Relaxed structures: YRuCo2Ga4

Films of YRuCo2Ga4 with (10-10) faces were cut to different thicknesses. Each has the bulk's composition, and bare surfaces. Indices refer to the conventional cell of the ordered crystal (R-3m). The in-plane lattice was held at the bulk's, and all atoms relaxed.

YRuCo2Ga4 (R-3m), relaxed in PBEsol:
{"group": "R-3m", "cell": {"a": 4.041, "c": 25.537}, "sites": [["Co", "6c", 0, 0, 0.2363], ["Ga", "6c", 0, 0, 0.1294], ["Ga", "6c", 0, 0, 0.4021], ["Ru", "3b", 0, 0, 0.5], ["Y", "3a", 0, 0, 0]]}

The (10-10) surface of YRuCo2Ga4 (R-3m), 3.5 Å film, spin-polarized, relaxed in PBEsol:
24
Lattice="4.0414 0 0 0 25.5369 0 0 0 15.3334" pbc="T T F"
Ga 2.021 17.489 5.473
Ga 2.021 4.251 6.124
Co 2.021 15.204 6.109
Ga 2.021 21.716 6.188
Ga 2.021 12.448 6.48
Ga 0 14.076 6.967
Ru 2.021 19.364 7.003
Co 0 22.348 7.588
Y 2.021 24.325 7.641
Ga 0 1.503 7.666
Co 2.021 2.51 7.671
Ru 0 4.256 7.667
Co 2.021 6.003 7.662
Ga 0 7.009 7.667
Y 2.021 9.724 7.692
Co 0 11.701 7.746
Y 0 17.025 7.667
Ru 2.021 14.686 8.331
Ga 0 19.974 8.366
Ga 2.021 21.601 8.853
Ga 2.021 12.333 9.145
Ga 2.021 4.261 9.209
Co 2.021 18.845 9.225
Ga 2.021 16.56 9.861

The (10-10) surface of YRuCo2Ga4 (R-3m), 4.7 Å film, spin-polarized, relaxed in PBEsol:
32
Lattice="4.0414 0 0 0 25.5369 0 0 0 16.5" pbc="T T F"
Ga 2.021 5.004 6.09
Ga 2.021 19.019 6.319
Ru 2.021 21.541 6.676
Ga 2.021 24.017 6.722
Y 0 16.678 6.788
Y 2.021 8.932 6.936
Ga 0 6.713 7.038
Ga 2.021 11.821 7.063
Ru 0 4.2 7.173
Co 2.021 1.075 7.407
Ga 0 20.326 7.425
Ga 0 25.273 7.541
Co 0 22.839 7.711
Ga 0 13.64 7.976
Co 0 11.009 8.103
Co 0 2.024 8.187
Co 2.021 15.001 8.313
Co 2.021 6.015 8.397
Ga 2.021 3.385 8.524
Co 2.021 19.723 8.789
Ga 2.021 17.288 8.959
Co 0 15.949 9.093
Ga 2.021 22.236 9.075
Ru 2.021 12.825 9.327
Ga 0 5.203 9.437
Ga 2.021 10.311 9.462
Y 0 8.092 9.564
Y 2.021 0.347 9.712
Ga 0 18.545 9.778
Ru 0 21.02 9.824
Ga 0 23.543 10.181
Ga 0 12.021 10.41
